Computed properties of VNb2S3Se3 (P3m1)

This crystal was derived from TaPt2S3Se3 (P3m1; itself made from PtSSe by substitution) by replacing Pt by Nb, then replacing Ta by V.

VASP relaxed the cell in r2SCAN+D3(BJ), with PBE PAW potentials (S, V_sv, Se, Nb_sv), a 500 eV cutoff, Gaussian smearing of 0.1 eV. That geometry also served for LDA (GPAW). A copy was also relaxed with rev-vdW-DF2 (VASP).

Computing times, on virtual CPUs of a shared Intel Xeon server
Method | k-points | One run
r2SCAN+D3(BJ) (VASP) | 11×11×2 | not given
r2SCAN+D3(BJ) (GPAW) | 11×11×2 | 6.2 min on 8 CPUs
rev-vdW-DF2 (VASP) | 11×11×2 | not given
LDA (GPAW) | 11×11×2 | 6.2 min on 2 CPUs
r2SCAN+SOC (VASP) | 11×11×2 | not given
r2SCAN-L (VASP) | 11×11×2 | not given
r2SCAN+rVV10 (VASP) | 11×11×2 | not given
One run is the wall time to compute the 9-atom cell from scratch, at fixed geometry with those k-points, plus any analysis of its bands, orbitals and charges, which differs between methods.

r2SCAN+D3(BJ) tends to overstate a metal's moments. The formation energy's elemental references include the S8 molecule. The density of states is a broadened average over interpolated bands, and can be 20% or more from the value at the Fermi level itself. The spins were started parallel, and another order may lie lower.

data_VNb2S3Se3
_symmetry_space_group_name_H-M 'P3m1'
_symmetry_Int_Tables_number 156
_cell_length_a 3.402
_cell_length_b 3.402
_cell_length_c 17.97
_cell_angle_alpha 90
_cell_angle_beta 90
_cell_angle_gamma 120
loop_
_atom_site_label
_atom_site_fract_x
_atom_site_fract_y
_atom_site_fract_z
S1 0.6667 0.3333 0.0833
S2 0.6667 0.3333 0.423
S3 0.6667 0.3333 0.7451
Se1 0 0 0.2457
Se2 0 0 0.5846
Se3 0 0 0.906
V1 0.3333 0.6667 0.6721
Nb1 0.3333 0.6667 0.0001
Nb2 0.3333 0.6667 0.34

Property | r2SCAN+D3(BJ) | rev-vdW-DF2 | LDA
Formation energy (eV/atom) | −1.051 | −0.963 | n/a
Spin moment per atom (μB) | 0.13 | 0.09 | 0.09
Volume per atom (Å³) | 20.01 | 19.61 | n/a
Density of states at E_F (states/eV per atom) | 0.59 | 0.61 | 0.66

It has no band gap in r2SCAN+D3(BJ), and the states at the Fermi level are mainly Nb d and V d. The hybrid HSE06+D3(BJ) in the program VASP has no result, as it failed a test of convergence.